Tetragonal LuTaN2F2 from first principles

LuTaN2F2 was built from YTaN2F2 (P-4m2; itself made from ZrO2 by substitution) by replacing Y by Lu.

Method
Structure relaxed by PBE in the program VASP. Also run on that structure: the hybrid HSE06@PBE (GPAW) and rSCAN (VASP). Relaxed separately: the machine-learned potential SevenNet-0.

Computing times, on virtual CPUs of a shared server
Method | k-points | One run
PBE (VASP) | 7×7×4 | not given
rSCAN (VASP) | 7×7×4 | not given
HSE06@PBE (GPAW) | 4×4×3 | 5.4 min on 2 CPUs
G0W0@PBE (ABINIT) | 3×3×2 | not given
SevenNet-0 | n/a | under 1 s on 1 CPU
One run is the wall time to compute the 6-atom cell from scratch, at fixed geometry with those k-points, plus any analysis of its bands, orbitals and charges, which differs between methods.

A machine-learned potential finds that this structure, once disturbed, distorts and gains at least 102 meV per atom. PBE (VASP): With the Lu_3 pseudopotential, Lu's bonds to O and F come out up to about 1% shorter than in all-electron runs with the same functional, and volumes up to 4% smaller.

Structure
The crystal is tetragonal (P-4m2). Its primitive cell in extended XYZ format, in Å:
6
Lattice="3.6329 0 0 0 3.6329 0 0 0 5.5109" pbc="T T T"
N 0 1.816 4.554
N 1.816 0 0.957
F 0 1.816 1.737
F 1.816 0 3.774
Lu 1.816 1.816 2.755
Ta 0 0 0

Lu has 4 F at 2.08 and 4 N at 2.56 Å; Ta has 4 N at 2.05 Å.

Properties
Property | Method and value
Band gap (eV) | PBE gives 2.24, HSE06@PBE gives 3.60, rSCAN gives 2.51
Formation energy (eV/atom) | PBE gives −2.229, SevenNet-0 gives −2.263
Volume per atom (Å³) | PBE gives 12.12, SevenNet-0 gives 11.84
Harmonic-mean electron mass (m_e) | rSCAN gives 0.819
Highest TO phonon at Γ (cm⁻¹) | PBE gives 596, SevenNet-0 gives 605

In PBE the gap is indirect; the valence edge is mainly N p; the conduction edge is mainly Ta d.

Stability
At 0 K, PBE finds no imaginary vibration at the zone centre, though SevenNet-0 finds it unstable, with imaginary vibration at the zone centre (down to 102i cm⁻¹).